Relaxed structures: WMo2S3Se3

Sheets with different numbers of layers were taken from layered WMo2S3Se3, stacked as in the bulk. Each sheet stands free in vacuum, and its atoms and in-plane lattice relaxed.

WMo2S3Se3 (Cm), relaxed in r2SCAN+D3(BJ) (VASP):
{"group": "Cm", "cell": {"a": 12.88, "b": 3.24, "c": 9.834, "beta": 122.23}, "sites": [["Mo", "2a", 0.0003, 0, 0.0026], ["Mo", "2a", 0.3355, 0, 0.6708], ["S", "2a", 0.1619, 0.5, 0.0848], ["S", "2a", 0.2843, 0.5, 0.8066], ["S", "2a", 0.4439, 0, 0.1345], ["Se", "2a", 0.0097, 0, 0.7533], ["Se", "2a", 0.1045, 0, 0.4741], ["Se", "2a", 0.335, 0, 0.4125], ["W", "2a", 0.1609, 0.5, 0.327]]}

A sheet of WMo2S3Se3 (Cm), 1 layer, relaxed in r2SCAN+D3(BJ) (VASP):
9
Lattice="3.2402 0 0 -1.6201 8.4014 0 0 0 16.4187" pbc="T T F"
Se 0 3.74 6.504
S 1.62 0.906 6.641
S 1.62 6.557 6.689
Mo 0 0.017 8.198
W 1.62 2.749 8.173
Mo 0 5.633 8.207
S 1.62 0.934 9.729
Se 0 3.706 9.855
Se 1.62 6.563 9.907

A sheet of WMo2S3Se3 (Cm), 1 layer, relaxed in PBE+D3(BJ) (GPAW):
9
Lattice="3.2206 0 0 -1.6103 8.3472 0 0 0 16.4187" pbc="T T F"
Se 0 3.72 6.485
S 1.61 0.898 6.627
S 1.61 6.513 6.674
Mo 0 0.015 8.197
W 1.61 2.735 8.173
Mo 0 5.594 8.206
S 1.61 0.925 9.743
Se 0 3.686 9.875
Se 1.61 6.521 9.921

A sheet of WMo2S3Se3 (Cm), 2 layers, relaxed in r2SCAN+D3(BJ) (VASP):
18
Lattice="3.2399 0 0 -1.62 8.4018 0 0 0 22.6493" pbc="T T F"
Se 0 3.744 6.411
S 1.62 0.906 6.549
S 1.62 6.561 6.6
Mo 0 0.021 8.108
W 1.62 2.749 8.078
Mo 0 5.636 8.116
S 1.62 0.937 9.641
Se 0 3.703 9.755
Se 1.62 6.572 9.813
Se 1.62 4.656 12.838
S 0 1.823 12.958
S 0 7.475 13.01
Mo 1.62 0.935 14.517
W 0 3.663 14.5
Mo 1.62 6.552 14.53
S 0 1.847 16.05
Se 1.62 4.624 16.179
Se 0 7.483 16.227

A sheet of WMo2S3Se3 (Cm), 2 layers, relaxed in PBE+D3(BJ) (GPAW):
18
Lattice="3.2201 0 0 -1.61 8.3476 0 0 0 22.6493" pbc="T T F"
Se 0 3.723 6.468
S 1.61 0.896 6.61
S 1.61 6.515 6.662
Mo 0 0.019 8.183
W 1.61 2.732 8.154
Mo 0 5.596 8.193
S 1.61 0.927 9.731
Se 0 3.679 9.849
Se 1.61 6.53 9.903
Se 1.61 4.632 12.746
S 0 1.811 12.868
S 0 7.426 12.92
Mo 1.61 0.929 14.439
W 0 3.643 14.424
Mo 1.61 6.509 14.453
S 0 1.833 15.987
Se 1.61 4.599 16.124
Se 0 7.436 16.165
